Relaxed structures: Ge3N4

In Ge3N4, one N atom in 16 (site 2 of 2) was replaced by C or O. All runs used one cell of 28 atoms, in which the atoms and the lattice relaxed.

C substituting for N (site 2 of 2) in Ge3N4 (P63/m), 1 in 16, spin-polarized, relaxed in PBEsol (GPAW):
{"group": "P-6", "cell": {"a": 8.152, "c": 6.182}, "sites": [["C", "1e", "2/3", "1/3", 0], ["Ge", "3j", 0.399, 0.2316, 0], ["Ge", "3k", 0.4051, 0.2354, 0.5], ["Ge", "6l", 0.1707, 0.4075, 0.2507], ["N", "1f", "2/3", "1/3", 0.5], ["N", "2h", "1/3", "2/3", 0.2498], ["N", "3j", 0.0304, 0.327, 0], ["N", "3k", 0.0252, 0.336, 0.5], ["N", "6l", 0.3259, 0.301, 0.252]]}

O substituting for N (site 2 of 2) in Ge3N4 (P63/m), 1 in 16, relaxed in PBEsol (GPAW):
{"group": "P-6", "cell": {"a": 8.152, "c": 6.228}, "sites": [["Ge", "3j", 0.396, 0.2313, 0], ["Ge", "3k", 0.4069, 0.2354, 0.5], ["Ge", "6l", 0.1708, 0.4078, 0.2512], ["N", "1f", "2/3", "1/3", 0.5], ["N", "2h", "1/3", "2/3", 0.2494], ["N", "3j", 0.0282, 0.3301, 0], ["N", "3k", 0.0261, 0.3311, 0.5], ["N", "6l", 0.332, 0.3059, 0.2515], ["O", "1e", "2/3", "1/3", 0]]}
